Relaxed structures: Ni5SnAs2

Films of Ni5SnAs2 with (001) faces were cut to different thicknesses. Each has the bulk's composition, and bare surfaces. Indices refer to the conventional cell of the ordered crystal (Immm). The in-plane lattice was held at the bulk's, and all atoms relaxed.

The (001) surface of Ni5SnAs2 (Immm), 5.6 Å film, relaxed in r2SCAN (VASP):
8
Lattice="5.1998 0 0 0 3.6955 0 0 0 17.6738" pbc="T T F"
As 2.6 1.848 6.51
Ni 1.398 0 7.577
Ni 3.802 0 7.577
Sn 0 1.848 8.837
Ni 2.6 1.848 8.837
Ni 1.398 0 10.097
Ni 3.802 0 10.097
As 2.6 1.848 11.164

The (001) surface of Ni5SnAs2 (Immm), 5.6 Å film, relaxed in PBEsol (VASP):
8
Lattice="5.159 0 0 0 3.6837 0 0 0 17.6738" pbc="T T F"
As 2.579 1.842 6.514
Ni 1.378 0 7.578
Ni 3.781 0 7.578
Sn 0 1.842 8.837
Ni 2.579 1.842 8.837
Ni 1.378 0 10.096
Ni 3.781 0 10.096
As 2.579 1.842 11.16

The (001) surface of Ni5SnAs2 (Immm), 11.1 Å film, relaxed in r2SCAN (VASP):
16
Lattice="5.1998 0 0 0 3.6955 0 0 0 23.2467" pbc="T T F"
As 2.6 1.848 6.544
Ni 1.408 0 7.558
Ni 3.792 0 7.558
Sn 0 1.848 8.666
Ni 2.6 1.848 8.885
Ni 1.33 0 10.16
Ni 3.87 0 10.16
As 2.6 1.848 11.187
As 0 0 12.06
Ni 1.27 1.848 13.087
Ni 3.93 1.848 13.087
Ni 0 0 14.361
Sn 2.6 0 14.581
Ni 1.192 1.848 15.689
Ni 4.008 1.848 15.689
As 0 0 16.703

The (001) surface of Ni5SnAs2 (Immm), 11.1 Å film, relaxed in PBEsol (VASP):
16
Lattice="5.159 0 0 0 3.6837 0 0 0 23.2467" pbc="T T F"
As 2.579 1.842 6.551
Ni 1.388 0 7.561
Ni 3.771 0 7.561
Sn 0 1.842 8.681
Ni 2.579 1.842 8.89
Ni 1.323 0 10.146
Ni 3.836 0 10.146
As 2.579 1.842 11.197
As 0 0 12.049
Ni 1.256 1.842 13.101
Ni 3.903 1.842 13.101
Ni 0 0 14.357
Sn 2.579 0 14.565
Ni 1.192 1.842 15.686
Ni 3.967 1.842 15.686
As 0 0 16.696

The (001) surface of Ni5SnAs2 (Immm), 16.7 Å film, relaxed in r2SCAN (VASP):
24
Lattice="5.1998 0 0 0 3.6955 0 0 0 28.8197" pbc="T T F"
As 2.6 1.848 6.526
Ni 1.407 0 7.538
Ni 3.792 0 7.538
Sn 0 1.848 8.65
Ni 2.6 1.848 8.866
Ni 1.327 0 10.15
Ni 3.873 0 10.15
As 2.6 1.848 11.162
As 0 0 12.062
Ni 1.253 1.848 13.047
Ni 3.946 1.848 13.047
Ni 0 0 14.41
Sn 2.6 0 14.41
Ni 1.253 1.848 15.772
Ni 3.946 1.848 15.772
As 0 0 16.758
As 2.6 1.848 17.658
Ni 1.327 0 18.669
Ni 3.873 0 18.669
Ni 2.6 1.848 19.954
Sn 0 1.848 20.169
Ni 1.407 0 21.282
Ni 3.792 0 21.282
As 2.6 1.848 22.293

The (001) surface of Ni5SnAs2 (Immm), 16.7 Å film, relaxed in PBEsol (VASP):
24
Lattice="5.159 0 0 0 3.6837 0 0 0 28.8197" pbc="T T F"
As 2.579 1.842 6.543
Ni 1.387 0 7.551
Ni 3.772 0 7.551
Sn 0 1.842 8.673
Ni 2.579 1.842 8.88
Ni 1.321 0 10.145
Ni 3.838 0 10.145
As 2.579 1.842 11.182
As 0 0 12.058
Ni 1.24 1.842 13.071
Ni 3.919 1.842 13.071
Ni 0 0 14.41
Sn 2.579 0 14.41
Ni 1.24 1.842 15.749
Ni 3.919 1.842 15.749
As 0 0 16.762
As 2.579 1.842 17.638
Ni 1.321 0 18.674
Ni 3.838 0 18.674
Ni 2.579 1.842 19.94
Sn 0 1.842 20.147
Ni 1.387 0 21.269
Ni 3.772 0 21.269
As 2.579 1.842 22.277
